Tetragonal TiV3Rh4 from first principles

This crystal was modelled from TiRh (P4/mmm) by replacing 75% of the Ti by V in an ordered pattern.

We optimised the atoms and lattice with plane-wave r2SCAN in VASP, keeping the symmetry. We then ran RPA@r2SCAN (VASP) on the result. For comparison we relaxed it with the machine-learned potential MACE-MPA-0.

Computing times, on virtual CPUs of a shared AMD EPYC server
Method | k-points | One run
r2SCAN (VASP) | 9×9×9 | not given
r2SCAN (GPAW) | 9×9×9 | 8.3 min on 8 CPUs
RPA@r2SCAN (VASP) | n/a | not given
MACE-MPA-0 | n/a | under 1 s on 1 CPU
One run is the wall time to compute the 8-atom cell from scratch, at fixed geometry with those k-points, plus any analysis of its bands, orbitals and charges, which differs between methods. The RPA's time for a cell covers about twenty starts of its program, on the primitive cell and several k-meshes, which count as one run.

A machine-learned potential finds that this structure, once disturbed, distorts and gains at least 20 meV per atom. The RPA's numerical error is about 5 meV per atom in a crystal with a clear gap and 15 in one without, or at times three times that, so it doesn't resolve smaller differences. The density of states is a broadened average over interpolated bands, and can be 20% or more from the value at the Fermi level itself.

The crystal is tetragonal (I4/mmm). Its primitive cell in fractional coordinates:
a, b, c = 5.314, 5.314, 5.314 Å; α, β, γ = 85.09°, 62.79°, 117.21°
V 0 0 0
V 0 0.5 0.5
V 0.5 0 0.5
Ti 0.5 0.5 0
Rh 0.5 0 0
Rh 0.5 0.5 0.5
Rh 0 0 0.5
Rh 0 0.5 0

At 0 K, MACE-MPA-0 finds it unstable, with imaginary vibration in a supercell of 64 atoms (down to 30i cm⁻¹).

Formation energy (eV/atom): r2SCAN gives −0.470, RPA@r2SCAN gives −0.477, MACE-MPA-0 gives −0.440
Volume per atom (Å³): r2SCAN gives 13.77, MACE-MPA-0 gives 14.01
Bulk modulus (GPa): MACE-MPA-0 gives 202
Density of states within 0.4 eV of E_F (states/eV per atom): r2SCAN gives 1.13

It has no band gap in r2SCAN, and the states at the Fermi level are mainly V d and Rh d.